Relaxed structures: MnBi

Films of MnBi with (10-10) faces were cut to different thicknesses. Each has the bulk's composition, and bare surfaces. The in-plane lattice was held at the bulk's, and all atoms relaxed.

The (10-10) surface of MnBi (P63/mmc), 3.7 Å film, spin-polarized, relaxed in PBE (GPAW):
4
Lattice="4.3046 0 0 0 5.729 0 0 0 15.4861" pbc="T T F"
Bi 0 1.432 6.656
Mn 2.152 0 7.743
Mn 2.152 2.865 7.743
Bi 0 4.297 8.83

The (10-10) surface of MnBi (P63/mmc), 7.5 Å film, spin-polarized, relaxed in PBE (GPAW):
8
Lattice="4.3046 0 0 0 5.729 0 0 0 19.2152" pbc="T T F"
Bi 0 1.432 6.487
Mn 2.152 0.07 7.766
Mn 2.152 2.794 7.766
Bi 0 4.297 8.847
Bi 2.152 1.432 10.368
Mn 0 2.935 11.449
Mn 0 5.659 11.449
Bi 2.152 4.297 12.729

The (10-10) surface of MnBi (P63/mmc), 11.2 Å film, spin-polarized, relaxed in PBE (GPAW):
12
Lattice="4.3046 0 0 0 5.729 0 0 0 22.9444" pbc="T T F"
Bi 0 1.432 6.514
Mn 2.152 0.055 7.751
Mn 2.152 2.809 7.751
Bi 0 4.297 8.91
Bi 2.152 1.432 10.284
Mn 0 0 11.472
Mn 0 2.865 11.472
Bi 2.152 4.297 12.66
Bi 0 1.432 14.035
Mn 2.152 2.92 15.194
Mn 2.152 5.674 15.194
Bi 0 4.297 16.431

The (10-10) surface of MnBi (P63/mmc), 14.9 Å film, spin-polarized, relaxed in PBE (GPAW):
16
Lattice="4.3046 0 0 0 5.729 0 0 0 26.6735" pbc="T T F"
Bi 0 1.432 6.517
Mn 2.152 0.058 7.75
Mn 2.152 2.806 7.75
Bi 0 4.297 8.898
Bi 2.152 1.432 10.274
Mn 0 2.874 11.454
Mn 0 5.719 11.454
Bi 2.152 4.297 12.711
Bi 0 1.432 13.963
Mn 2.152 0.01 15.219
Mn 2.152 2.855 15.219
Bi 0 4.297 16.399
Bi 2.152 1.432 17.775
Mn 0 2.923 18.923
Mn 0 5.671 18.923
Bi 2.152 4.297 20.157
